Pt2AgCu3Al2 (R3m)

Pt2AgCu3Al2 was modelled from Ni2AgCu3Al2 (R3m; itself made from Cu3Al by substitution) by replacing Ni by Pt.

The geometry is from r2SCAN (VASP, 500 eV cutoff) under symmetry constraints. Values from the machine-learned potential SevenNet-l3i5 follow a separate relaxation.

Computing times, on virtual CPUs of a shared AMD EPYC server
Method | k-points | One run
r2SCAN (VASP) | 11×11×11 | not given
r2SCAN (GPAW) | 11×11×11 | 16 min on 8 CPUs
LAK (VASP) | 11×11×11 | not given
SevenNet-l3i5 | n/a | under 1 s on 1 CPU
One run is the wall time to compute the 8-atom cell from scratch, at fixed geometry with those k-points, plus any analysis of its bands, orbitals and charges, which differs between methods.

The density of states is a broadened average over interpolated bands, and can be 20% or more from the value at the Fermi level itself.

data_Pt2AgCu3Al2
_symmetry_space_group_name_H-M 'R3m'
_symmetry_Int_Tables_number 160
_cell_length_a 4.253
_cell_length_b 4.253
_cell_length_c 20.943
_cell_angle_alpha 90
_cell_angle_beta 90
_cell_angle_gamma 120
loop_
_atom_site_label
_atom_site_fract_x
_atom_site_fract_y
_atom_site_fract_z
Al1 0 0 0.0032
Al2 0 0 0.4968
Pt1 0 0 0.8741
Pt2 0 0 0.125
Cu1 0 0 0.2545
Cu2 0 0 0.746
Cu3 0 0 0.3768
Ag1 0 0 0.6235

At 0 K, SevenNet-l3i5 finds almost no stiffness against one strain.

Property | Method and value
Formation energy (eV/atom) | r2SCAN gives −0.420, SevenNet-l3i5 gives −0.408
Volume per atom (Å³) | r2SCAN gives 13.67, SevenNet-l3i5 gives 14.08
Density of states at E_F (states/eV per atom) | r2SCAN gives 0.28

It has no band gap in r2SCAN.